Relaxed structures: Fe9PtPd2

Shear strain was applied to Fe9PtPd2 between [100] and [010]. The strain is the decrease of the right angle between them, in hundredths of a radian. Indices refer to the conventional cell of the ordered crystal (Cmmm). On the cubic axes of the simpler crystal in which Pd and Pt aren't told apart, [010] is of the type <110> and [100] is of the type <110>. Only the atoms relaxed in the strained cells.

Fe9PtPd2 (Cmmm), +1.8% shear strain between [100] and [010], spin-polarized, relaxed in PBEsol (VASP):
{"group": "P2/m", "cell": {"a": 5.169, "b": 3.692, "c": 8.141, "beta": 107.48}, "sites": [["Fe", "1a", 0, 0, 0], ["Fe", "1f", 0, 0.5, 0.5], ["Fe", "1h", 0.5, 0.5, 0.5], ["Fe", "2m", 0.3336, 0, 0.6668], ["Fe", "2n", 0.1653, 0.5, 0.8328], ["Fe", "2n", 0.3326, 0.5, 0.1673], ["Pd", "2m", 0.167, 0, 0.3345], ["Pt", "1d", 0.5, 0, 0]]}

Fe9PtPd2 (Cmmm), +3.6% shear strain between [100] and [010], spin-polarized, relaxed in PBEsol (VASP):
{"group": "P2/m", "cell": {"a": 5.17, "b": 3.692, "c": 8.097, "beta": 106.54}, "sites": [["Fe", "1a", 0, 0, 0], ["Fe", "1f", 0, 0.5, 0.5], ["Fe", "1h", 0.5, 0.5, 0.5], ["Fe", "2m", 0.334, 0, 0.6667], ["Fe", "2n", 0.1655, 0.5, 0.8327], ["Fe", "2n", 0.3323, 0.5, 0.1672], ["Pd", "2m", 0.1666, 0, 0.3345], ["Pt", "1d", 0.5, 0, 0]]}

Fe9PtPd2 (Cmmm), +5.4% shear strain between [100] and [010], spin-polarized, relaxed in PBEsol (VASP):
{"group": "P2/m", "cell": {"a": 5.171, "b": 3.692, "c": 8.054, "beta": 105.6}, "sites": [["Fe", "1a", 0, 0, 0], ["Fe", "1f", 0, 0.5, 0.5], ["Fe", "1h", 0.5, 0.5, 0.5], ["Fe", "2m", 0.3344, 0, 0.6667], ["Fe", "2n", 0.1657, 0.5, 0.8326], ["Fe", "2n", 0.3321, 0.5, 0.1672], ["Pd", "2m", 0.1662, 0, 0.3345], ["Pt", "1d", 0.5, 0, 0]]}
